Sn3CdMgSe5 (Cm)

This crystal was modelled from Pb3CdZnTe5 (Cm; itself made from PbTe by substitution) by replacing Te by Se, then replacing Pb by Sn, then replacing Zn by Mg.

How was it computed?
The geometry is from PBE (VASP, 450 eV cutoff) under symmetry constraints. Single-point runs followed with the hybrid HSE06@PBE (GPAW). Values from the machine-learned potential PET-MAD-S 1.6 follow a separate relaxation.

Computing times, on virtual CPUs of a shared server
Method | k-points | One run
PBE (VASP) | 6×6×6 | not given
HSE06@PBE (GPAW) | 4×4×4 | 20 min on 8 CPUs
PET-MAD-S 1.6 | n/a | under 1 s on 1 CPU
One run is the wall time to compute the 10-atom cell from scratch, at fixed geometry with those k-points, plus any analysis of its bands, orbitals and charges, which differs between methods.

The HSE06@PBE k-mesh misses a band edge, which was reached by a step of 0.09 eV along the PBE bands.

Where are the atoms?
data_Sn3CdMgSe5
_symmetry_space_group_name_H-M 'Cm'
_symmetry_Int_Tables_number 8
_cell_length_a 13.84
_cell_length_b 4.169
_cell_length_c 10.226
_cell_angle_alpha 90
_cell_angle_beta 118.72
_cell_angle_gamma 90
loop_
_atom_site_label
_atom_site_fract_x
_atom_site_fract_y
_atom_site_fract_z
Mg1 0.4007 0 0.0974
Cd1 0.7996 0 0.7048
Se1 0.9932 0 0.0072
Se2 0.2168 0 0.8136
Se3 0.3926 0 0.6085
Se4 0.5924 0 0.3882
Se5 0.813 0 0.194
Sn1 0.5986 0 0.898
Sn2 0.9961 0 0.4934
Sn3 0.1971 0 0.295

What is known of its stability?
At 0 K, PET-MAD-S 1.6 finds no imaginary vibration in a supercell of 80 atoms.

What does the calculation predict?
Property | Method and value
Band gap (eV) | PBE gives 0.38, HSE06@PBE gives 0.74
Formation energy (eV/atom) | PBE gives −0.577, PET-MAD-S 1.6 gives −0.647
Volume per atom (Å³) | PBE gives 25.87, PET-MAD-S 1.6 gives 25.40
Bulk modulus (GPa) | PET-MAD-S 1.6 gives 43

In PBE the gap is indirect; the valence edge is mainly Se p and Sn s; the conduction edge is mainly Sn p and Cd s. Local-orbital LDA in the program CP2K disagrees on the band gap, giving 0.13 eV.